Relaxed structures: Sr6GaN5

One point defect at a time was put into Sr6GaN5: Sr vacancy; Ga interstitial; Cu interstitial. The perfect cell has 24 atoms. Its lattice was held, and the atoms relaxed.

Sr6GaN5 (P63/mcm), relaxed in PBEsol (VASP):
{"group": "P6_3/mcm", "cell": {"a": 6.63, "c": 12.901}, "sites": [["Ga", "2a", 0, 0, 0.25], ["N", "4d", "1/3", "2/3", 0], ["N", "6g", 0, 0.2856, 0.25], ["Sr", "12k", 0, 0.4068, 0.624]]}

A neutral Sr vacancy in Sr6GaN5 (P63/mcm), 24-atom cell, spin-polarized, relaxed in PBEsol (VASP):
23
Lattice="6.6304 0 0 -3.3152 5.7421 0 0 0 12.901" pbc="T T T"
Sr 1.176 2.268 1.559
Sr 4.491 3.474 1.559
Sr 3.801 0 1.955
N 5.626 1.696 3.003
N 2.31 4.046 3.003
N 1.672 0 3.277
Ga 6.426 0 3.288
Sr 1.562 2.327 4.803
Sr -1.753 3.415 4.803
N 3.373 2.16 6.549
N 0.058 3.582 6.549
Sr 2.843 0 7.747
Sr -1.263 2.328 8.134
Sr 2.052 3.414 8.134
N 4.809 0 9.548
Ga 0.087 0 9.675
N 0.997 1.649 9.767
N -2.318 4.093 9.767
Sr 2.736 0 11.248
Sr 5.284 2.31 11.36
Sr 1.969 3.432 11.36
N 3.243 1.896 12.887
N -0.072 3.846 12.887

A neutral Ga interstitial in Sr6GaN5 (P63/mcm), 24-atom cell, spin-polarized, relaxed in PBEsol (VASP):
25
Lattice="6.6304 0 0 -3.3152 5.7421 0 0 0 12.901" pbc="T T T"
Ga 0.714 1.794 0.242
Sr 2.357 4.64 0.432
Sr 3.135 1.912 2.302
Sr -0.394 3.949 2.302
N 2.21 4.385 2.885
Ga -0.12 0.349 3.025
N 1.737 0.221 3.587
N 5.471 1.893 3.587
Sr 3.908 0.178 5.014
Sr 4.348 3.752 5.014
Sr 0.924 2.158 5.163
N 3.138 2.101 6.521
N -0.232 4.047 6.521
Sr 1.813 3.698 7.839
Sr 2.479 0.223 8.154
Sr 5.101 2.536 8.154
N 0.65 1.683 9.2
Ga 6.386 0.134 9.829
N 4.469 0.097 9.933
N 3.998 4.197 9.933
Sr 1.579 3.291 10.73
Sr 4.775 2.284 11.502
Sr -0.891 5.556 11.502
N 2.653 2.091 12.763
N 0.002 3.621 12.763

A neutral Cu interstitial in Sr6GaN5 (P63/mcm), 24-atom cell, spin-polarized, relaxed in PBEsol (VASP):
{"group": "P-31m", "cell": {"a": 6.63, "c": 12.901}, "sites": [["Cu", "1a", 0, 0, 0], ["Ga", "2e", 0, 0, 0.2451], ["N", "2c", "1/3", "2/3", 0], ["N", "2d", "1/3", "2/3", 0.5], ["N", "6k", 0, 0.2861, 0.2545], ["Sr", "6k", 0, 0.4025, 0.6241], ["Sr", "6k", 0, 0.4075, 0.8769]]}
